Orthorhombic HfTa2N from first principles

HfTa2N was derived from HfZr2N (Cmc21) by replacing Zr by Ti, then replacing Ti by Ta.

Method
VASP relaxed the cell in r2SCAN, with PBE PAW potentials (N, Hf_pv, Ta_pv), a 520 eV cutoff, Gaussian smearing of 0.1 eV. A copy was also relaxed with the machine-learned potential MACE-MPA-0.

Computing times, on virtual CPUs of a shared Intel Xeon server
Method | k-points | One run
r2SCAN (VASP) | 11×7×11 | not given
r2SCAN (GPAW) | 11×7×11 | 24 min on 8 CPUs
OFR2 (VASP) | 11×7×11 | not given
MACE-MPA-0 | n/a | under 1 s on 1 CPU
One run is the wall time to compute the 8-atom cell from scratch, at fixed geometry with those k-points, plus any analysis of its bands, orbitals and charges, which differs between methods.

The density of states is a broadened average over interpolated bands, and can be 20% or more from the value at the Fermi level itself.

Structure
The crystal is orthorhombic (Cmc21). Its primitive cell in fractional coordinates:
a, b, c = 3.017, 4.978, 8.354 Å; α, β, γ = 90°, 79.6°, 90°
N 0.3345 0.2494 0.3311
N 0.6655 0.7494 0.6689
Ta 0.2213 0.0028 0.5575
Ta 0.7787 0.5028 0.4425
Ta 0.447 0.4818 0.106
Ta 0.553 0.9818 0.894
Hf 0.1142 0.4784 0.7717
Hf 0.8858 0.9784 0.2283

Stability
At 0 K, MACE-MPA-0 finds no imaginary vibration in a supercell of 64 atoms.

Properties
Property | Method and value
Formation energy (eV/atom) | r2SCAN gives −0.835, MACE-MPA-0 gives −0.756
Volume per atom (Å³) | r2SCAN gives 15.42, MACE-MPA-0 gives 15.65
Bulk modulus (GPa) | MACE-MPA-0 gives 220
Density of states at E_F (states/eV per atom) | r2SCAN gives 0.52

It has no band gap in r2SCAN, and the states at the Fermi level are mainly Ta d and Hf d.